Trigonal CdHfBr6 from first principles

This crystal was derived from CdSnBr6 (R3; itself made from TiCl3 by substitution) by replacing Sn by Hf.

We optimised the atoms and lattice with plane-wave PBE+D3(BJ) in VASP, keeping the symmetry. We then ran the hybrid PBE0@PBE (GPAW) on the result. For comparison we relaxed it with the machine-learned potential PET-OMAD-S+D3(BJ).

Computing times, on virtual CPUs of a shared server
Method | k-points | One run
PBE+D3(BJ) (VASP) | 5×5×5 | not given
r2SCAN+rVV10 (VASP) | 5×5×5 | not given
PBE0@PBE (GPAW) | 3×3×3 | 2.3 min on 2 CPUs
PET-OMAD-S+D3(BJ) | n/a | under 1 s on 1 CPU
One run is the wall time to compute the 8-atom cell from scratch, at fixed geometry with those k-points, plus any analysis of its bands, orbitals and charges, which differs between methods.

The PBE0@PBE k-mesh misses a band edge, which was reached by a step of 0.11 eV along the PBE+D3(BJ) bands. The formation energy's elemental references include the Br2 molecule.

The crystal is trigonal (R3). Its primitive cell in POSCAR format:
CdHfBr6
1.0
3.3867 1.9553 6.2594
-3.3867 1.9553 6.2594
0 -3.9106 6.2594
Br Cd Hf
6 1 1
Direct
0.564 0.2503 0.9392
0.9392 0.564 0.2503
0.726 0.1003 0.4212
0.1003 0.4212 0.726
0.4212 0.726 0.1003
0.2503 0.9392 0.564
0.6651 0.6651 0.6651
0.3339 0.3339 0.3339

At 0 K, PBE+D3(BJ) finds no imaginary vibration at the zone centre.

Property | Method and value
Band gap (eV) | PBE+D3(BJ) gives 2.81, PBE0@PBE gives 4.88
Formation energy (eV/atom) | PBE+D3(BJ) gives −1.423, PET-OMAD-S+D3(BJ) gives −1.434
Volume per atom (Å³) | PBE+D3(BJ) gives 31.09, PET-OMAD-S+D3(BJ) gives 28.41
Mean static permittivity | PBE+D3(BJ) gives 9.2
Bulk modulus (GPa) | PBE+D3(BJ) gives 13, PET-OMAD-S+D3(BJ) gives 16
Harmonic-mean electron mass (m_e) | PBE+D3(BJ) gives 0.968

In PBE+D3(BJ) the gap is indirect; the valence edge is mainly Br p; the conduction edge is mainly Hf d and Cd s.